Relaxed structures: HgZn2S2Te

In HgZn2S2Te, every Zn atom was replaced by Be, Mg, Cu or Cd. Each began in the structure of HgZn2S2Te, and the atoms and the lattice relaxed within its symmetry.

HgZn2S2Te (P3m1), relaxed in SG4 (VASP):
{"group": "P3m1", "cell": {"a": 4.043, "c": 20.23}, "sites": [["Hg", "1a", 0, 0, 0.525], ["Hg", "1c", "2/3", "1/3", 0.3156], ["S", "1a", 0, 0, 0.1223], ["S", "1a", 0, 0, 0.6479], ["S", "1b", "1/3", "2/3", 0.2679], ["S", "1c", "2/3", "1/3", 0.7945], ["Te", "1b", "1/3", "2/3", 0.9559], ["Te", "1c", "2/3", "1/3", 0.4526], ["Zn", "1a", 0, 0, 0.0084], ["Zn", "1b", "1/3", "2/3", 0.1535], ["Zn", "1b", "1/3", "2/3", 0.8267], ["Zn", "1c", "2/3", "1/3", 0.6797]]}

HgZn2S2Te (P3m1), relaxed in r2SCAN+D3(BJ)+SOC (our DFT code):
{"group": "P3m1", "cell": {"a": 4.046, "c": 20.256}, "sites": [["Hg", "1a", 0, 0, 0.5247], ["Hg", "1c", "2/3", "1/3", 0.316], ["S", "1a", 0, 0, 0.1222], ["S", "1a", 0, 0, 0.6474], ["S", "1b", "1/3", "2/3", 0.2682], ["S", "1c", "2/3", "1/3", 0.7941], ["Te", "1b", "1/3", "2/3", 0.956], ["Te", "1c", "2/3", "1/3", 0.4527], ["Zn", "1a", 0, 0, 0.0083], ["Zn", "1b", "1/3", "2/3", 0.1541], ["Zn", "1b", "1/3", "2/3", 0.8269], ["Zn", "1c", "2/3", "1/3", 0.6795]]}

HgZn2S2Te (P3m1), relaxed in HSE06 (our DFT code):
{"group": "P3m1", "cell": {"a": 4.101, "c": 20.373}, "sites": [["Hg", "1a", 0, 0, 0.5227], ["Hg", "1c", "2/3", "1/3", 0.3165], ["S", "1a", 0, 0, 0.1229], ["S", "1a", 0, 0, 0.6458], ["S", "1b", "1/3", "2/3", 0.27], ["S", "1c", "2/3", "1/3", 0.7936], ["Te", "1b", "1/3", "2/3", 0.9564], ["Te", "1c", "2/3", "1/3", 0.4535], ["Zn", "1a", 0, 0, 0.0083], ["Zn", "1b", "1/3", "2/3", 0.1553], ["Zn", "1b", "1/3", "2/3", 0.8267], ["Zn", "1c", "2/3", "1/3", 0.6784]]}

HgZn2S2Te (P3m1), relaxed in HISS (our DFT code):
{"group": "P3m1", "cell": {"a": 4.078, "c": 20.19}, "sites": [["Hg", "1a", 0, 0, 0.522], ["Hg", "1c", "2/3", "1/3", 0.3179], ["S", "1a", 0, 0, 0.123], ["S", "1a", 0, 0, 0.6454], ["S", "1b", "1/3", "2/3", 0.2705], ["S", "1c", "2/3", "1/3", 0.7932], ["Te", "1b", "1/3", "2/3", 0.9563], ["Te", "1c", "2/3", "1/3", 0.4539], ["Zn", "1a", 0, 0, 0.0082], ["Zn", "1b", "1/3", "2/3", 0.1559], ["Zn", "1b", "1/3", "2/3", 0.8263], ["Zn", "1c", "2/3", "1/3", 0.6776]]}

HgZn2S2Te (P3m1), relaxed in WC (SIESTA):
{"group": "P3m1", "cell": {"a": 4.076, "c": 20.312}, "sites": [["Hg", "1a", 0, 0, 0.5239], ["Hg", "1c", "2/3", "1/3", 0.315], ["S", "1a", 0, 0, 0.1236], ["S", "1a", 0, 0, 0.6471], ["S", "1b", "1/3", "2/3", 0.2694], ["S", "1c", "2/3", "1/3", 0.7941], ["Te", "1b", "1/3", "2/3", 0.9558], ["Te", "1c", "2/3", "1/3", 0.4527], ["Zn", "1a", 0, 0, 0.0094], ["Zn", "1b", "1/3", "2/3", 0.1545], ["Zn", "1b", "1/3", "2/3", 0.8253], ["Zn", "1c", "2/3", "1/3", 0.6792]]}

HgBe2S2Te (P3m1), unstable to distortion according to a learned potential, relaxed in HSE06 (our DFT code):
{"group": "P3m1", "cell": {"a": 3.569, "c": 22.383}, "sites": [["Be", "1a", 0, 0, 0.0074], ["Be", "1b", "1/3", "2/3", 0.1295], ["Be", "1b", "1/3", "2/3", 0.8441], ["Be", "1c", "2/3", "1/3", 0.7209], ["Hg", "1a", 0, 0, 0.5675], ["Hg", "1c", "2/3", "1/3", 0.2858], ["S", "1a", 0, 0, 0.0986], ["S", "1a", 0, 0, 0.6948], ["S", "1b", "1/3", "2/3", 0.2209], ["S", "1c", "2/3", "1/3", 0.8186], ["Te", "1b", "1/3", "2/3", 0.957], ["Te", "1c", "2/3", "1/3", 0.405]]}

HgCu2S2Te (P3m1), relaxed in PBEsol (our DFT code):
{"group": "P3m1", "cell": {"a": 3.816, "c": 20.323}, "sites": [["Cu", "1a", 0, 0, 0.0077], ["Cu", "1b", "1/3", "2/3", 0.146], ["Cu", "1b", "1/3", "2/3", 0.8221], ["Cu", "1c", "2/3", "1/3", 0.6886], ["Hg", "1a", 0, 0, 0.5417], ["Hg", "1c", "2/3", "1/3", 0.3138], ["S", "1a", 0, 0, 0.1148], ["S", "1a", 0, 0, 0.6598], ["S", "1b", "1/3", "2/3", 0.2569], ["S", "1c", "2/3", "1/3", 0.7996], ["Te", "1b", "1/3", "2/3", 0.9476], ["Te", "1c", "2/3", "1/3", 0.4516]]}

HgCu2S2Te (P3m1), relaxed in HSE06 (our DFT code):
{"group": "P3m1", "cell": {"a": 3.917, "c": 20.158}, "sites": [["Cu", "1a", 0, 0, 0.0052], ["Cu", "1b", "1/3", "2/3", 0.1438], ["Cu", "1b", "1/3", "2/3", 0.8199], ["Cu", "1c", "2/3", "1/3", 0.689], ["Hg", "1a", 0, 0, 0.5415], ["Hg", "1c", "2/3", "1/3", 0.3114], ["S", "1a", 0, 0, 0.1137], ["S", "1a", 0, 0, 0.6604], ["S", "1b", "1/3", "2/3", 0.2613], ["S", "1c", "2/3", "1/3", 0.8033], ["Te", "1b", "1/3", "2/3", 0.9458], ["Te", "1c", "2/3", "1/3", 0.4547]]}

HgCd2S2Te (P3m1), relaxed in SG4 (VASP):
{"group": "P3m1", "cell": {"a": 4.283, "c": 21.067}, "sites": [["Cd", "1a", 0, 0, 0.0123], ["Cd", "1b", "1/3", "2/3", 0.1652], ["Cd", "1b", "1/3", "2/3", 0.8223], ["Cd", "1c", "2/3", "1/3", 0.667], ["Hg", "1a", 0, 0, 0.5132], ["Hg", "1c", "2/3", "1/3", 0.3215], ["S", "1a", 0, 0, 0.1316], ["S", "1a", 0, 0, 0.633], ["S", "1b", "1/3", "2/3", 0.2857], ["S", "1c", "2/3", "1/3", 0.7874], ["Te", "1b", "1/3", "2/3", 0.9555], ["Te", "1c", "2/3", "1/3", 0.4551]]}

HgCd2S2Te (P3m1), relaxed in r2SCAN+D3(BJ)+SOC (our DFT code):
{"group": "P3m1", "cell": {"a": 4.289, "c": 21.09}, "sites": [["Cd", "1a", 0, 0, 0.0125], ["Cd", "1b", "1/3", "2/3", 0.1657], ["Cd", "1b", "1/3", "2/3", 0.8221], ["Cd", "1c", "2/3", "1/3", 0.6665], ["Hg", "1a", 0, 0, 0.513], ["Hg", "1c", "2/3", "1/3", 0.3216], ["S", "1a", 0, 0, 0.132], ["S", "1a", 0, 0, 0.6327], ["S", "1b", "1/3", "2/3", 0.2863], ["S", "1c", "2/3", "1/3", 0.787], ["Te", "1b", "1/3", "2/3", 0.9554], ["Te", "1c", "2/3", "1/3", 0.4552]]}

HgCd2S2Te (P3m1), relaxed in HSE06 (our DFT code):
{"group": "P3m1", "cell": {"a": 4.323, "c": 21.24}, "sites": [["Cd", "1a", 0, 0, 0.0119], ["Cd", "1b", "1/3", "2/3", 0.1657], ["Cd", "1b", "1/3", "2/3", 0.8224], ["Cd", "1c", "2/3", "1/3", 0.6667], ["Hg", "1a", 0, 0, 0.5124], ["Hg", "1c", "2/3", "1/3", 0.3227], ["S", "1a", 0, 0, 0.1313], ["S", "1a", 0, 0, 0.6322], ["S", "1b", "1/3", "2/3", 0.2861], ["S", "1c", "2/3", "1/3", 0.787], ["Te", "1b", "1/3", "2/3", 0.9557], ["Te", "1c", "2/3", "1/3", 0.4558]]}

HgCd2S2Te (P3m1), relaxed in HISS (our DFT code):
{"group": "P3m1", "cell": {"a": 4.301, "c": 21.062}, "sites": [["Cd", "1a", 0, 0, 0.0115], ["Cd", "1b", "1/3", "2/3", 0.1658], ["Cd", "1b", "1/3", "2/3", 0.8222], ["Cd", "1c", "2/3", "1/3", 0.6661], ["Hg", "1a", 0, 0, 0.5118], ["Hg", "1c", "2/3", "1/3", 0.3243], ["S", "1a", 0, 0, 0.1314], ["S", "1a", 0, 0, 0.6319], ["S", "1b", "1/3", "2/3", 0.2863], ["S", "1c", "2/3", "1/3", 0.7867], ["Te", "1b", "1/3", "2/3", 0.9557], ["Te", "1c", "2/3", "1/3", 0.4563]]}

HgCd2S2Te (P3m1), relaxed in WC (SIESTA):
{"group": "P3m1", "cell": {"a": 4.292, "c": 21.116}, "sites": [["Cd", "1a", 0, 0, 0.0127], ["Cd", "1b", "1/3", "2/3", 0.1654], ["Cd", "1b", "1/3", "2/3", 0.8222], ["Cd", "1c", "2/3", "1/3", 0.6678], ["Hg", "1a", 0, 0, 0.5132], ["Hg", "1c", "2/3", "1/3", 0.3204], ["S", "1a", 0, 0, 0.1318], ["S", "1a", 0, 0, 0.6331], ["S", "1b", "1/3", "2/3", 0.2856], ["S", "1c", "2/3", "1/3", 0.7878], ["Te", "1b", "1/3", "2/3", 0.9555], ["Te", "1c", "2/3", "1/3", 0.4545]]}

HgCd2S2Te (P3m1), held on the lattice of HgZn2S2Te, relaxed in HSE06 (our DFT code):
{"group": "P3m1", "cell": {"a": 4.1, "c": 20.38}, "sites": [["Cd", "1a", 0, 0, 0.0135], ["Cd", "1b", "1/3", "2/3", 0.165], ["Cd", "1b", "1/3", "2/3", 0.8216], ["Cd", "1c", "2/3", "1/3", 0.6669], ["Hg", "1a", 0, 0, 0.5149], ["Hg", "1c", "2/3", "1/3", 0.3216], ["S", "1a", 0, 0, 0.1323], ["S", "1a", 0, 0, 0.6341], ["S", "1b", "1/3", "2/3", 0.2854], ["S", "1c", "2/3", "1/3", 0.7873], ["Te", "1b", "1/3", "2/3", 0.9537], ["Te", "1c", "2/3", "1/3", 0.4537]]}
